Relaxed structures: Mg3Cd2HgSe6

Hydrostatic pressure was applied to Mg3Cd2HgSe6. The atoms and the lattice relaxed at each pressure.

Mg3Cd2HgSe6 (P3m1), relaxed in BLYP (VASP):
{"group": "P3m1", "cell": {"a": 4.397, "c": 21.488}, "sites": [["Cd", "1b", "1/3", "2/3", 0.0022], ["Cd", "1c", "2/3", "1/3", 0.8295], ["Hg", "1b", "1/3", "2/3", 0.3378], ["Mg", "1b", "1/3", "2/3", 0.6618], ["Mg", "1c", "2/3", "1/3", 0.166], ["Mg", "1c", "2/3", "1/3", 0.5025], ["Se", "1b", "1/3", "2/3", 0.13], ["Se", "1b", "1/3", "2/3", 0.4668], ["Se", "1b", "1/3", "2/3", 0.7843], ["Se", "1c", "2/3", "1/3", 0.289], ["Se", "1c", "2/3", "1/3", 0.6248], ["Se", "1c", "2/3", "1/3", 0.9571]]}

Mg3Cd2HgSe6 (P3m1), at 2 GPa, relaxed in HSE06 (VASP):
{"group": "P3m1", "cell": {"a": 4.241, "c": 20.597}, "sites": [["Cd", "1b", "1/3", "2/3", 0.0024], ["Cd", "1c", "2/3", "1/3", 0.8298], ["Hg", "1b", "1/3", "2/3", 0.3371], ["Mg", "1b", "1/3", "2/3", 0.6614], ["Mg", "1c", "2/3", "1/3", 0.1664], ["Mg", "1c", "2/3", "1/3", 0.5012], ["Se", "1b", "1/3", "2/3", 0.1303], ["Se", "1b", "1/3", "2/3", 0.4653], ["Se", "1b", "1/3", "2/3", 0.7851], ["Se", "1c", "2/3", "1/3", 0.2904], ["Se", "1c", "2/3", "1/3", 0.6247], ["Se", "1c", "2/3", "1/3", 0.9577]]}

Mg3Cd2HgSe6 (P3m1), at 2 GPa, relaxed in PBEsol (GPAW):
{"group": "P3m1", "cell": {"a": 4.219, "c": 20.447}, "sites": [["Cd", "1b", "1/3", "2/3", 0.0014], ["Cd", "1c", "2/3", "1/3", 0.8306], ["Hg", "1b", "1/3", "2/3", 0.3367], ["Mg", "1b", "1/3", "2/3", 0.6625], ["Mg", "1c", "2/3", "1/3", 0.165], ["Mg", "1c", "2/3", "1/3", 0.5012], ["Se", "1b", "1/3", "2/3", 0.1288], ["Se", "1b", "1/3", "2/3", 0.4651], ["Se", "1b", "1/3", "2/3", 0.7871], ["Se", "1c", "2/3", "1/3", 0.2898], ["Se", "1c", "2/3", "1/3", 0.6255], ["Se", "1c", "2/3", "1/3", 0.9579]]}

Mg3Cd2HgSe6 (P3m1), at 2 GPa, relaxed in r2SCAN (VASP):
{"group": "P3m1", "cell": {"a": 4.234, "c": 20.622}, "sites": [["Cd", "1b", "1/3", "2/3", 0.0025], ["Cd", "1c", "2/3", "1/3", 0.83], ["Hg", "1b", "1/3", "2/3", 0.3375], ["Mg", "1b", "1/3", "2/3", 0.6615], ["Mg", "1c", "2/3", "1/3", 0.1661], ["Mg", "1c", "2/3", "1/3", 0.5014], ["Se", "1b", "1/3", "2/3", 0.1302], ["Se", "1b", "1/3", "2/3", 0.4657], ["Se", "1b", "1/3", "2/3", 0.7849], ["Se", "1c", "2/3", "1/3", 0.2898], ["Se", "1c", "2/3", "1/3", 0.6248], ["Se", "1c", "2/3", "1/3", 0.9575]]}

Mg3Cd2HgSe6 (P3m1), at 4 GPa, relaxed in HSE06 (VASP):
{"group": "P3m1", "cell": {"a": 4.196, "c": 20.369}, "sites": [["Cd", "1b", "1/3", "2/3", 0.0027], ["Cd", "1c", "2/3", "1/3", 0.8297], ["Hg", "1b", "1/3", "2/3", 0.3374], ["Mg", "1b", "1/3", "2/3", 0.661], ["Mg", "1c", "2/3", "1/3", 0.1662], ["Mg", "1c", "2/3", "1/3", 0.5011], ["Se", "1b", "1/3", "2/3", 0.1307], ["Se", "1b", "1/3", "2/3", 0.4658], ["Se", "1b", "1/3", "2/3", 0.7847], ["Se", "1c", "2/3", "1/3", 0.2902], ["Se", "1c", "2/3", "1/3", 0.6248], ["Se", "1c", "2/3", "1/3", 0.9576]]}

Mg3Cd2HgSe6 (P3m1), at 4 GPa, relaxed in PBEsol (GPAW):
{"group": "P3m1", "cell": {"a": 4.176, "c": 20.21}, "sites": [["Cd", "1b", "1/3", "2/3", 0.0017], ["Cd", "1c", "2/3", "1/3", 0.8303], ["Hg", "1b", "1/3", "2/3", 0.3371], ["Mg", "1b", "1/3", "2/3", 0.662], ["Mg", "1c", "2/3", "1/3", 0.1648], ["Mg", "1c", "2/3", "1/3", 0.5012], ["Se", "1b", "1/3", "2/3", 0.1293], ["Se", "1b", "1/3", "2/3", 0.4657], ["Se", "1b", "1/3", "2/3", 0.7866], ["Se", "1c", "2/3", "1/3", 0.2896], ["Se", "1c", "2/3", "1/3", 0.6256], ["Se", "1c", "2/3", "1/3", 0.9579]]}

Mg3Cd2HgSe6 (P3m1), at 4 GPa, relaxed in r2SCAN (VASP):
{"group": "P3m1", "cell": {"a": 4.19, "c": 20.408}, "sites": [["Cd", "1b", "1/3", "2/3", 0.0028], ["Cd", "1c", "2/3", "1/3", 0.8299], ["Hg", "1b", "1/3", "2/3", 0.3379], ["Mg", "1b", "1/3", "2/3", 0.6611], ["Mg", "1c", "2/3", "1/3", 0.166], ["Mg", "1c", "2/3", "1/3", 0.5014], ["Se", "1b", "1/3", "2/3", 0.1305], ["Se", "1b", "1/3", "2/3", 0.4661], ["Se", "1b", "1/3", "2/3", 0.7845], ["Se", "1c", "2/3", "1/3", 0.2896], ["Se", "1c", "2/3", "1/3", 0.6247], ["Se", "1c", "2/3", "1/3", 0.9574]]}

Mg3Cd2HgSe6 (P3m1), at 8 GPa, relaxed in HSE06 (VASP):
{"group": "P3m1", "cell": {"a": 4.123, "c": 19.98}, "sites": [["Cd", "1b", "1/3", "2/3", 0.0032], ["Cd", "1c", "2/3", "1/3", 0.8294], ["Hg", "1b", "1/3", "2/3", 0.3381], ["Mg", "1b", "1/3", "2/3", 0.66], ["Mg", "1c", "2/3", "1/3", 0.1658], ["Mg", "1c", "2/3", "1/3", 0.5011], ["Se", "1b", "1/3", "2/3", 0.1315], ["Se", "1b", "1/3", "2/3", 0.4667], ["Se", "1b", "1/3", "2/3", 0.7838], ["Se", "1c", "2/3", "1/3", 0.2898], ["Se", "1c", "2/3", "1/3", 0.6249], ["Se", "1c", "2/3", "1/3", 0.9575]]}

Mg3Cd2HgSe6 (P3m1), at 8 GPa, relaxed in PBEsol (GPAW):
{"group": "P3m1", "cell": {"a": 4.108, "c": 19.787}, "sites": [["Cd", "1b", "1/3", "2/3", 0.0021], ["Cd", "1c", "2/3", "1/3", 0.8298], ["Hg", "1b", "1/3", "2/3", 0.3377], ["Mg", "1b", "1/3", "2/3", 0.6607], ["Mg", "1c", "2/3", "1/3", 0.1642], ["Mg", "1c", "2/3", "1/3", 0.501], ["Se", "1b", "1/3", "2/3", 0.1304], ["Se", "1b", "1/3", "2/3", 0.467], ["Se", "1b", "1/3", "2/3", 0.7857], ["Se", "1c", "2/3", "1/3", 0.2893], ["Se", "1c", "2/3", "1/3", 0.6258], ["Se", "1c", "2/3", "1/3", 0.9579]]}

Mg3Cd2HgSe6 (P3m1), at 8 GPa, relaxed in r2SCAN (VASP):
{"group": "P3m1", "cell": {"a": 4.115, "c": 20.05}, "sites": [["Cd", "1b", "1/3", "2/3", 0.0034], ["Cd", "1c", "2/3", "1/3", 0.8298], ["Hg", "1b", "1/3", "2/3", 0.3386], ["Mg", "1b", "1/3", "2/3", 0.6603], ["Mg", "1c", "2/3", "1/3", 0.1657], ["Mg", "1c", "2/3", "1/3", 0.5013], ["Se", "1b", "1/3", "2/3", 0.1312], ["Se", "1b", "1/3", "2/3", 0.4668], ["Se", "1b", "1/3", "2/3", 0.7836], ["Se", "1c", "2/3", "1/3", 0.2891], ["Se", "1c", "2/3", "1/3", 0.6247], ["Se", "1c", "2/3", "1/3", 0.9572]]}

Mg3Cd2HgSe6 (P3m1), at 8 GPa, relaxed in BLYP (VASP):
{"group": "P3m1", "cell": {"a": 4.183, "c": 20.481}, "sites": [["Cd", "1b", "1/3", "2/3", 0.0037], ["Cd", "1c", "2/3", "1/3", 0.8294], ["Hg", "1b", "1/3", "2/3", 0.3395], ["Mg", "1b", "1/3", "2/3", 0.6601], ["Mg", "1c", "2/3", "1/3", 0.1655], ["Mg", "1c", "2/3", "1/3", 0.5022], ["Se", "1b", "1/3", "2/3", 0.1313], ["Se", "1b", "1/3", "2/3", 0.4681], ["Se", "1b", "1/3", "2/3", 0.7824], ["Se", "1c", "2/3", "1/3", 0.2881], ["Se", "1c", "2/3", "1/3", 0.6246], ["Se", "1c", "2/3", "1/3", 0.9567]]}
